Crystal record: MgTiTe2 (P63/mmc)

MgTiTe2 was built from MgZrSe2 (P63/mmc) by replacing Se by Te, then replacing Zr by Ti.

VASP relaxed the cell in r2SCAN, with PBE PAW potentials (Mg, Ti_sv, Te), a 450 eV cutoff, Gaussian smearing of 0.1 eV. A copy was also relaxed with PBEsol (VASP) and the machine-learned potential PET-OMat-S.

Computing times, on virtual CPUs of a shared Intel Xeon server
Method | k-points | One run
r2SCAN (VASP) | 11×11×3 | not given
PBEsol (VASP) | 11×11×3 | not given
mBEEF (VASP) | 11×11×3 | not given
HSE06 (VASP) | 12×12×4 | not given
r2SCANh (VASP) | 6×6×2 | not given
PET-OMat-S | n/a | under 1 s on 1 CPU
PBEsol+DMFT (w2dynamics) | 10×10×2 | 6.9 min on 8 CPUs
One run is the wall time to compute the 8-atom cell from scratch, at fixed geometry with those k-points, plus any analysis of its bands, orbitals and charges, which differs between methods. HSE06 (VASP) takes its exact exchange from every second k-point along each axis. Semilocal runs correct the energies, forces and stresses of r2SCANh (VASP) for a coarse k-mesh, and a single run's time leaves them out. DMFT's k-points and times are for primitive cells, which can have fewer atoms, and one run covers its bands and all the iterations of its loop.

Spin-orbit coupling is left out of the properties listed below, though the crystal holds Te.

Band gap (eV): r2SCAN gives 0.14, PBEsol gives 0.04
Formation energy (eV/atom): r2SCAN gives −0.744, PBEsol gives −0.663, PET-OMat-S gives −0.647
Volume per atom (Å³): r2SCAN gives 23.92, PBEsol gives 23.19, PET-OMat-S gives 24.12
Bulk modulus (GPa): r2SCAN gives 65, PBEsol gives 67, PET-OMat-S gives 59

The hybrid r2SCANh in the program VASP disagrees on the band gap, giving 0.44 eV. Dynamical mean-field theory (PBEsol+DMFT in w2dynamics; U = 3.7 eV and J = 0.57 eV on Ti d; a static U of 2 eV on Te p) describes the paramagnet at 600 K. Such results depend on U and J, and some true Mott insulators stay metals. The paramagnet is a semimetal, or has a gap too narrow to survive at this temperature. It has no large unscreened d moment.

At 0 K, PBEsol finds no imaginary vibration at the zone centre.

The crystal is hexagonal (P63/mmc). Its primitive cell in JSON:
{"lattice_angstrom": [[3.9783, 0.0, 0.0], [-1.9891, 3.4453, 0.0], [0.0, 0.0, 13.9615]], "species": ["Mg", "Mg", "Te", "Te", "Te", "Te", "Ti", "Ti"], "fractional": [[0.0, 0.0, 0.0], [0.0, 0.0, 0.5], [0.3333, 0.6667, 0.1277], [0.6667, 0.3333, 0.8723], [0.6667, 0.3333, 0.6277], [0.3333, 0.6667, 0.3723], [0.0, 0.0, 0.25], [0.0, 0.0, 0.75]]}